Relaxed structures: Ga7AlP2As6

One point defect at a time was put into Ga7AlP2As6: Al-on-Ga antisite (site 2 of 3); As vacancy (next to 1 Al and 3 Ga). The perfect cell has 32 atoms. Its lattice was held, and the atoms relaxed.

A neutral Al-on-Ga antisite (site 2 of 3) in Ga7AlP2As6 (R3), 32-atom cell, relaxed in PBEsol (VASP):
32
Lattice="-9.698 0 0 4.849 -8.3987 0 4.849 -2.7996 7.9285" pbc="T T T"
Ga -4.847 -2.799 0.096
As -5.92 -5.012 0.541
As -2.397 -2.61 0.547
As -6.226 -0.765 0.539
Ga 2.503 -8.743 1.388
Ga -3.979 -6.191 1.381
Ga 1.478 -1.854 1.384
P 4.85 -8.396 1.72
P 0 -5.601 2.257
Ga -0.865 -7.815 2.574
Ga 2.347 -5.245 2.573
Ga -1.478 -3.743 2.571
As 1.076 -8.986 3.424
As -3.47 -4.834 3.418
As 2.399 -2.973 3.42
Al -4.847 -2.799 3.884
Ga 4.85 -8.403 4.054
As -2.397 -8.219 4.506
As 3.47 -6.366 4.505
As -1.072 -2.214 4.503
Ga -2.345 -5.95 5.349
Ga 0.87 -3.391 5.349
Ga 1.48 -7.456 5.351
P 0.002 -5.6 5.687
P -4.856 -2.802 6.226
Ga -1.485 -9.343 6.537
Ga 3.977 -5.013 6.539
Al -2.506 -2.451 6.534
As 6.224 -10.432 7.386
As 2.398 -8.578 7.383
As 5.921 -6.189 7.385
Al 4.844 -8.4 7.845

A neutral As vacancy (next to 1 Al and 3 Ga) in Ga7AlP2As6 (R3), 32-atom cell, relaxed in PBEsol (VASP):
31
Lattice="-9.698 0 0 4.849 -8.3987 0 4.849 -2.7996 7.9285" pbc="T T T"
Ga -4.983 -2.728 0.048
Al 0.915 -5.496 0.18
As -5.946 -5.063 0.525
As -2.47 -2.839 0.459
As -6.277 -0.544 0.451
Ga -3.897 -6.351 1.209
Ga -2.371 -0.548 1.308
Ga 1.523 -1.776 1.356
P 4.761 -8.478 1.713
P -0.018 -5.554 2.311
Ga -0.862 -7.797 2.551
Ga -1.549 -3.68 2.63
Ga 2.367 -5.295 2.739
As 1.073 -9.024 3.344
As -3.537 -4.927 3.331
As 2.396 -2.958 3.386
Al -4.829 -2.818 3.836
Ga 4.852 -8.448 4.037
As -2.407 -8.214 4.49
As 3.412 -6.499 4.631
As -1.216 -2.127 4.647
Ga -2.311 -5.914 5.27
Ga 0.758 -3.411 5.261
Ga 1.466 -7.746 5.501
P 0.035 -5.683 5.635
P -4.834 -2.804 6.182
Ga -1.492 -9.422 6.457
Ga 3.927 -4.999 6.545
Ga 2.073 -10.072 6.834
As 5.977 -6.031 7.314
As 6.218 -10.56 7.359
